Relaxed structures: Pt7Ni

A uniaxial stress strained Pt7Ni along [111]. Positive strain is tensile. The atoms and the rest of the lattice relaxed, so that the only stress is the imposed one.

Pt7Ni (Fm-3m), spin-polarized, relaxed in HSEsol (our DFT code) (doubtful):
{"group": "Fm-3m", "cell": {"a": 7.731}, "sites": [["Ni", "4a", 0, 0, 0], ["Pt", "4b", 0, 0, 0.5], ["Pt", "24d", 0, 0.25, 0.25]]}

Pt7Ni (Fm-3m), -1% uniaxial strain along [111], spin-polarized, relaxed in PBEsol (our DFT code):
{"group": "R-3m", "cell": {"a": 5.502, "c": 13.294}, "sites": [["Ni", "3a", 0, 0, 0], ["Pt", "3b", 0, 0, 0.5], ["Pt", "9d", 0, 0.5, 0.5], ["Pt", "9e", 0, 0.5, 0]]}

Pt7Ni (Fm-3m), -1% uniaxial strain along [111], spin-polarized, relaxed in r2SCAN (VASP) (doubtful):
{"group": "R-3m", "cell": {"a": 5.542, "c": 13.393}, "sites": [["Ni", "3a", 0, 0, 0], ["Pt", "3b", 0, 0, 0.5], ["Pt", "9d", 0, 0.5, 0.5], ["Pt", "9e", 0, 0.5, 0]]}

Pt7Ni (Fm-3m), -1% uniaxial strain along [111], spin-polarized, relaxed in HSEsol (our DFT code) (doubtful):
{"group": "R-3m", "cell": {"a": 5.499, "c": 13.257}, "sites": [["Ni", "3a", 0, 0, 0], ["Pt", "3b", 0, 0, 0.5], ["Pt", "9d", 0, 0.5, 0.5], ["Pt", "9e", 0, 0.5, 0]]}

Pt7Ni (Fm-3m), -1% uniaxial strain along [111], spin-polarized, relaxed in HSE06 (our DFT code) (doubtful):
{"group": "R-3m", "cell": {"a": 5.544, "c": 13.365}, "sites": [["Ni", "3a", 0, 0, 0], ["Pt", "3b", 0, 0, 0.5], ["Pt", "9d", 0, 0.5, 0.5], ["Pt", "9e", 0, 0.5, 0]]}

Pt7Ni (Fm-3m), -2% uniaxial strain along [111], spin-polarized, relaxed in PBEsol (our DFT code):
{"group": "R-3m", "cell": {"a": 5.522, "c": 13.16}, "sites": [["Ni", "3a", 0, 0, 0], ["Pt", "3b", 0, 0, 0.5], ["Pt", "9d", 0, 0.5, 0.5], ["Pt", "9e", 0, 0.5, 0]]}

Pt7Ni (Fm-3m), -2% uniaxial strain along [111], spin-polarized, relaxed in r2SCAN (VASP) (doubtful):
{"group": "R-3m", "cell": {"a": 5.562, "c": 13.258}, "sites": [["Ni", "3a", 0, 0, 0], ["Pt", "3b", 0, 0, 0.5], ["Pt", "9d", 0, 0.5, 0.5], ["Pt", "9e", 0, 0.5, 0]]}

Pt7Ni (Fm-3m), -2% uniaxial strain along [111], spin-polarized, relaxed in HSEsol (our DFT code) (doubtful):
{"group": "R-3m", "cell": {"a": 5.518, "c": 13.123}, "sites": [["Ni", "3a", 0, 0, 0], ["Pt", "3b", 0, 0, 0.5], ["Pt", "9d", 0, 0.5, 0.5], ["Pt", "9e", 0, 0.5, 0]]}

Pt7Ni (Fm-3m), -2% uniaxial strain along [111], spin-polarized, relaxed in HSE06 (our DFT code) (doubtful):
{"group": "R-3m", "cell": {"a": 5.563, "c": 13.23}, "sites": [["Ni", "3a", 0, 0, 0], ["Pt", "3b", 0, 0, 0.5], ["Pt", "9d", 0, 0.5, 0.5], ["Pt", "9e", 0, 0.5, 0]]}

Pt7Ni (Fm-3m), -3% uniaxial strain along [111], spin-polarized, relaxed in PBEsol (our DFT code):
{"group": "R-3m", "cell": {"a": 5.544, "c": 13.026}, "sites": [["Ni", "3a", 0, 0, 0], ["Pt", "3b", 0, 0, 0.5], ["Pt", "9d", 0, 0.5, 0.5], ["Pt", "9e", 0, 0.5, 0]]}

Pt7Ni (Fm-3m), -3% uniaxial strain along [111], spin-polarized, relaxed in r2SCAN (VASP) (doubtful):
{"group": "R-3m", "cell": {"a": 5.591, "c": 13.123}, "sites": [["Ni", "3a", 0, 0, 0], ["Pt", "3b", 0, 0, 0.5], ["Pt", "9d", 0, 0.5, 0.5], ["Pt", "9e", 0, 0.5, 0]]}

Pt7Ni (Fm-3m), -3% uniaxial strain along [111], spin-polarized, relaxed in HSEsol (our DFT code) (doubtful):
{"group": "R-3m", "cell": {"a": 5.538, "c": 12.989}, "sites": [["Ni", "3a", 0, 0, 0], ["Pt", "3b", 0, 0, 0.5], ["Pt", "9d", 0, 0.5, 0.5], ["Pt", "9e", 0, 0.5, 0]]}

Pt7Ni (Fm-3m), -3% uniaxial strain along [111], spin-polarized, relaxed in HSE06 (our DFT code) (doubtful):
{"group": "R-3m", "cell": {"a": 5.584, "c": 13.095}, "sites": [["Ni", "3a", 0, 0, 0], ["Pt", "3b", 0, 0, 0.5], ["Pt", "9d", 0, 0.5, 0.5], ["Pt", "9e", 0, 0.5, 0]]}

Pt7Ni (Fm-3m), -3% uniaxial strain along [111], other dimensions held, spin-polarized, relaxed in PBEsol (our DFT code):
{"group": "R-3m", "cell": {"a": 5.482, "c": 13.026}, "sites": [["Ni", "3a", 0, 0, 0], ["Pt", "3b", 0, 0, 0.5], ["Pt", "9d", 0, 0.5, 0.5], ["Pt", "9e", 0, 0.5, 0]]}

Pt7Ni (Fm-3m), -3% uniaxial strain along [111], other dimensions held, spin-polarized, relaxed in r2SCAN (VASP) (doubtful):
{"group": "R-3m", "cell": {"a": 5.523, "c": 13.123}, "sites": [["Ni", "3a", 0, 0, 0], ["Pt", "3b", 0, 0, 0.5], ["Pt", "9d", 0, 0.5, 0.5], ["Pt", "9e", 0, 0.5, 0]]}

Pt7Ni (Fm-3m), -3% uniaxial strain along [111], other dimensions held, spin-polarized, relaxed in HSEsol (our DFT code) (doubtful):
{"group": "R-3m", "cell": {"a": 5.467, "c": 12.989}, "sites": [["Ni", "3a", 0, 0, 0], ["Pt", "3b", 0, 0, 0.5], ["Pt", "9d", 0, 0.5, 0.5], ["Pt", "9e", 0, 0.5, 0]]}

Pt7Ni (Fm-3m), -3% uniaxial strain along [111], other dimensions held, spin-polarized, relaxed in HSE06 (our DFT code) (doubtful):
{"group": "R-3m", "cell": {"a": 5.512, "c": 13.095}, "sites": [["Ni", "3a", 0, 0, 0], ["Pt", "3b", 0, 0, 0.5], ["Pt", "9d", 0, 0.5, 0.5], ["Pt", "9e", 0, 0.5, 0]]}
